Relaxed structures: LiGaO2

In LiGaO2, every Ga atom was replaced by Al or In. Each began in the structure of LiGaO2, and the atoms and the lattice relaxed within its symmetry.

LiAlO2 (P3m1), relaxed in PBE (VASP):
{"group": "P3m1", "cell": {"a": 3.065, "c": 5.051}, "sites": [["Al", "1a", 0, 0, 0.0236], ["Li", "1b", "1/3", "2/3", 0.4791], ["O", "1a", 0, 0, 0.3585], ["O", "1b", "1/3", "2/3", 0.8994]]}

LiInO2 (P3m1), held on the lattice of LiGaO2, relaxed in PBE (VASP):
{"group": "P3m1", "cell": {"a": 3.159, "c": 5.195}, "sites": [["In", "1a", 0, 0, 0.0251], ["Li", "1b", "1/3", "2/3", 0.4898], ["O", "1a", 0, 0, 0.4021], ["O", "1b", "1/3", "2/3", 0.8437]]}
